Relaxed structures: FeIrNi2

Hydrostatic pressure was applied to FeIrNi2. The atoms and the lattice relaxed at each pressure.

FeIrNi2 (Pmm2), at 3 GPa, spin-polarized, relaxed in PBE (Quantum ESPRESSO):
{"group": "Pmm2", "cell": {"a": 3.607, "b": 3.666, "c": 7.259}, "sites": [["Fe", "1a", 0, 0, 0.5081], ["Fe", "1a", 0, 0, 0.9927], ["Ir", "1c", 0.5, 0, 0.2419], ["Ir", "1d", 0.5, 0.5, 0.5066], ["Ni", "1b", 0, 0.5, 0.2419], ["Ni", "1b", 0, 0.5, 0.7575], ["Ni", "1c", 0.5, 0, 0.7573], ["Ni", "1d", 0.5, 0.5, 0.994]]}

FeIrNi2 (Pmm2), at 6 GPa, spin-polarized, relaxed in PBE (Quantum ESPRESSO):
{"group": "Pmm2", "cell": {"a": 3.591, "b": 3.652, "c": 7.226}, "sites": [["Fe", "1a", 0, 0, 0.5083], ["Fe", "1a", 0, 0, 0.9924], ["Ir", "1c", 0.5, 0, 0.2417], ["Ir", "1d", 0.5, 0.5, 0.5068], ["Ni", "1b", 0, 0.5, 0.2418], ["Ni", "1b", 0, 0.5, 0.7577], ["Ni", "1c", 0.5, 0, 0.7576], ["Ni", "1d", 0.5, 0.5, 0.9937]]}

FeIrNi2 (Pmm2), at 12 GPa, spin-polarized, relaxed in PBE (Quantum ESPRESSO):
{"group": "Pmm2", "cell": {"a": 3.563, "b": 3.626, "c": 7.167}, "sites": [["Fe", "1a", 0, 0, 0.5085], ["Fe", "1a", 0, 0, 0.992], ["Ir", "1c", 0.5, 0, 0.2414], ["Ir", "1d", 0.5, 0.5, 0.5072], ["Ni", "1b", 0, 0.5, 0.2416], ["Ni", "1b", 0, 0.5, 0.758], ["Ni", "1c", 0.5, 0, 0.758], ["Ni", "1d", 0.5, 0.5, 0.9933]]}
